Mn2CrCSi (I4/mcm)

The starting structure is that of Mn3GeC (I4/mcm), with the Mn on one of its sites replaced by Cr, and Ge replaced by Si.

VASP relaxed the atoms and the lattice in PBE, with PBE PAW potentials (C, Si, Cr_pv, Mn_pv), a 520 eV cutoff, Gaussian smearing of 0.1 eV and 7×7×7 k-points along the computed cell's own vectors. The spins are collinear and spin–orbit coupling is left out, so no moment has an orbital part. An atom's moment is the part within a sphere round it, so the atoms' moments needn't add up to the cell's. In a test, such moments on V to Ni lay typically 0.2 to 0.4 μB from measured ordered moments. In a test, a search of spin orders like the one below ended with antiparallel spins for three in four known antiferromagnets, and with parallel ones for seven in eight ferromagnets.

Computing times, on virtual CPUs of a shared Intel Xeon server
Method | k-points | Work | Runs | Total CPU time
PBE (VASP) | 7×7×7 | 1 cell of 10 atoms, relaxed | 7 | 12 h
A total includes any relaxation, mostly from another method's geometry, and further runs for band edges, spin states, other properties or references, whose cells and meshes can differ.

The PBE formation energy is against the pure elements, each relaxed by the same method, and has no fitted corrections. In a test on known compounds, such values lay typically 0.05 eV per atom from measured enthalpies, and over 0.18 in one case of ten. It doesn't show whether the crystal is stable against other compounds.

The crystal is tetragonal, I4/mcm (No. 140), with a = 5.195 Å, c = 7.944 Å. These and the sites are of the conventional cell, and the computed one has 10 atoms.

Element | Site | Position | Spin moment in PBE (μB)
C | 4c | 0, 0, 0 | −0.04
Si | 4b | 0, 1/2, 1/4 | −0.02
Cr | 4a | 0, 0, 1/4 | −1.16
Mn | 8h | 0.1743, 0.3257, 0 | 1.37

Property | Method and value
Net spin moment of the 10-atom cell | PBE gives 3.00 μB
Formation energy | PBE gives −0.208 eV/atom
Volume | PBE gives 10.72 Å³ per atom

In PBE the state given has antiparallel spins that don't cancel, and no gap or one of under 0.1 eV. Its spins started with sizes of 3 μB on Cr and 4 μB on Mn. The crystal was first relaxed from a start with parallel spins, and two other patterns of signs were then tried at that geometry. The first state is the one given. The nearest other had antiparallel spins that cancel, and lay 20 meV per atom of Cr or Mn above it. An order that wasn't tried may lie lower. The relaxation kept the symmetry of the atoms and their starting spins. Any distortions of under 0.02 Å were then averaged out.